Relaxed structures: In3P2As

In In3P2As, every In atom was replaced by Al or Ga. Each began in the structure of In3P2As, and the atoms and the lattice relaxed within its symmetry.

In3P2As (Imm2), relaxed in r2SCAN+D3(BJ) (GPAW):
{"group": "Imm2", "cell": {"a": 4.201, "b": 12.603, "c": 5.939}, "sites": [["As", "2b", 0, 0.5, 0.7513], ["In", "2a", 0, 0, 0.9901], ["In", "4d", 0, 0.3295, 0.0049], ["P", "4d", 0, 0.1673, 0.7494]]}

Al3P2As (Imm2), relaxed in r2SCAN+D3(BJ) (GPAW):
{"group": "Imm2", "cell": {"a": 3.907, "b": 11.718, "c": 5.523}, "sites": [["Al", "2a", 0, 0, 0.0107], ["Al", "4d", 0, 0.3293, 0.9947], ["As", "2b", 0, 0.5, 0.249], ["P", "4d", 0, 0.1675, 0.2505]]}

Ga3P2As (Imm2), relaxed in r2SCAN+D3(BJ) (GPAW):
{"group": "Imm2", "cell": {"a": 3.904, "b": 11.71, "c": 5.519}, "sites": [["As", "2b", 0, 0.5, 0.7508], ["Ga", "2a", 0, 0, 0.9896], ["Ga", "4d", 0, 0.3293, 0.0052], ["P", "4d", 0, 0.1674, 0.7496]]}

Ga3P2As (Imm2), relaxed in LDA (CP2K):
{"group": "Imm2", "cell": {"a": 3.871, "b": 11.613, "c": 5.473}, "sites": [["As", "2b", 0, 0.5, 0.7509], ["Ga", "2a", 0, 0, 0.9881], ["Ga", "4d", 0, 0.3288, 0.0059], ["P", "4d", 0, 0.1674, 0.7496]]}

Ga3P2As (Imm2), held on the lattice of In3P2As, relaxed in r2SCAN (VASP):
{"group": "Imm2", "cell": {"a": 4.223, "b": 12.67, "c": 5.971}, "sites": [["As", "2b", 0, 0.5, 0.7492], ["Ga", "2a", 0, 0, 0.9895], ["Ga", "4d", 0, 0.3287, 0.0051], ["P", "4d", 0, 0.1674, 0.7505]]}

Ga3P2As (Imm2), held on the lattice of In3P2As, relaxed in r2SCAN+D3(BJ) (GPAW):
{"group": "Imm2", "cell": {"a": 4.201, "b": 12.603, "c": 5.94}, "sites": [["As", "2b", 0, 0.5, 0.7494], ["Ga", "2a", 0, 0, 0.9903], ["Ga", "4d", 0, 0.3291, 0.0048], ["P", "4d", 0, 0.1674, 0.7503]]}

Ga3P2As (Imm2), held on the lattice of In3P2As, relaxed in LDA (CP2K):
{"group": "Imm2", "cell": {"a": 4.178, "b": 12.534, "c": 5.906}, "sites": [["As", "2b", 0, 0.5, 0.7493], ["Ga", "2a", 0, 0, 0.9891], ["Ga", "4d", 0, 0.3287, 0.0053], ["P", "4d", 0, 0.1674, 0.7505]]}
